Crystal record: TaRu4Al3 (Pmmm)

TaRu4Al3 was built from NbRu4Al3 (Pmmm) by replacing Nb by Ta.

Our DFT code relaxed the cell in r2SCAN, with our DFT code's soft PAW datasets, plane waves to 500 eV, Gaussian smearing of 0.1 eV. A copy was also relaxed with PBEsol (our DFT code).

Computing times, on virtual CPUs of a shared AMD EPYC server
Method | k-points | One run
r2SCAN (our DFT code) | 12×9×4 | 45 s on 1 CPU
PBEsol (our DFT code) | 12×9×4 | 37 s on 1 CPU
SCAN (VASP) | 12×9×4 | not given
One run is the wall time to compute the 8-atom cell from scratch, at fixed geometry with those k-points, plus any analysis of its bands, orbitals and charges, which differs between methods.

The resistivity is only the part that phonons cause in a perfect, ordered crystal, by the Boltzmann equation with harmonic phonons and no thermal expansion. In tests, half of 74 compounds measured 1.1 to 2 times r2SCAN's value, or 1.2 to 2.1 times PBEsol's, in part from their defects. A quarter measured more, carbides often several times as much, and a few about a third less than was computed. Spin-orbit coupling is left out, and can matter with Ta: in tests with Ta, W, Re, Ir and Pt, leaving it out put the resistivity 4 to 36% low. The mean over directions is the inverse of the mean conductivity, and is near a polycrystal's value.

data_TaRu4Al3
_symmetry_space_group_name_H-M 'Pmmm'
_symmetry_Int_Tables_number 47
_cell_length_a 3.067
_cell_length_b 4.283
_cell_length_c 8.488
_cell_angle_alpha 90
_cell_angle_beta 90
_cell_angle_gamma 90
loop_
_atom_site_label
_atom_site_fract_x
_atom_site_fract_y
_atom_site_fract_z
Al1 0 0 0.5
Al2 0 0.5 0.2562
Ta1 0 0 0
Ru1 0.5 0.5 0
Ru2 0.5 0.5 0.5
Ru3 0.5 0 0.2513

Property | r2SCAN | PBEsol
Formation energy (eV/atom) | −0.743 | −0.648
Volume per atom (Å³) | 13.94 | 13.81
Resistivity from phonons at 300 K (mean over directions), in μΩ cm | 12.3 | 12.7
Bulk modulus (GPa) | n/a | 234

It has no band gap in r2SCAN, and the states at the Fermi level are mainly Ru d.

At 0 K, r2SCAN finds no imaginary vibration in a supercell of 192 atoms, though the machine-learned potential SevenNet-0 finds it unstable, with imaginary vibration in a supercell of 64 atoms (down to 31i cm⁻¹).